Crystal record: Rh2Al2Sn (P-3m1)

This crystal was modelled from Rh2In2Sn (P-3m1) by replacing In by Al.

We optimised the atoms and lattice with plane-wave r2SCAN in our DFT code, keeping the symmetry. For comparison we relaxed it with the hybrid HSE06 (our DFT code), PBEsol (our DFT code) and the machine-learned potential PET-OMat-S.

Computing times, on virtual CPUs of a shared AMD EPYC server
Method | k-points | One run
r2SCAN (our DFT code) | 9×9×6 | 24 s on 1 CPU
r2SCAN (VASP) | 9×9×6 | not given
PBEsol (our DFT code) | 9×9×6 | 21 s on 1 CPU
r2SCAN+SOC (our DFT code) | 9×9×6 | 50 s on 1 CPU
MS-PBEl (VASP) | 9×9×6 | not given
HSE06 (our DFT code) | 7×7×5 | 41 s on 2 CPUs
PET-OMat-S | n/a | under 1 s on 1 CPU
PBEsol+DMFT (w2dynamics) | 12×12×10 | not given
One run is the wall time to compute the 5-atom cell from scratch, at fixed geometry with those k-points, plus any analysis of its bands, orbitals and charges, which differs between methods. DMFT's k-points and times are for primitive cells, which can have fewer atoms, and one run covers its bands and all the iterations of its loop.

HSE06 tends to make a metal's bands too wide and its moments too large, so a GGA is often nearer to measurement. The density of states is a broadened average over interpolated bands, and can be 20% or more from the value at the Fermi level itself.

Formation energy (eV/atom): r2SCAN gives −0.686, HSE06 gives −0.829, PBEsol gives −0.650, PET-OMat-S gives −0.634
Volume per atom (Å³): r2SCAN gives 16.72, HSE06 gives 16.59, PBEsol gives 16.60, PET-OMat-S gives 17.18
Bulk modulus (GPa): HSE06 gives 160, PBEsol gives 157, PET-OMat-S gives 134
Density of states at E_F (states/eV per atom): r2SCAN gives 0.40, HSE06 gives 0.34, PBEsol gives 0.42
Shear modulus (GPa): HSE06 gives 66, PET-OMat-S gives 50
Debye temperature from elasticity (K): HSE06 gives 386, PET-OMat-S gives 338
Highest phonon at Γ (cm⁻¹): r2SCAN gives 336, HSE06 gives 334, PBEsol gives 337, PET-OMat-S gives 322

It has no band gap in r2SCAN. It has none in HSE06 either. RPA@r2SCAN in the program VASP has no result, as it didn't converge within the allowed steps. Dynamical mean-field theory (PBEsol+DMFT in w2dynamics; U = 4.5 eV and J = 0.67 eV on Rh d) describes the paramagnet at 600 K. Such results depend on U and J. The paramagnet is a Fermi liquid. It has a mass enhancement of 1.0 and no large unscreened d moment.

At 0 K, r2SCAN finds no imaginary vibration at the zone centre.

{"space_group": "P-3m1 (No. 164)", "abc_angstrom": [4.338, 4.338, 5.13], "angles": [90, 90, 120], "sites": [["Rh", "2d", 0.3333, 0.6667, 0.16], ["Al", "2d", 0.6667, 0.3333, 0.3596], ["Sn", "1a", 0, 0, 0]]}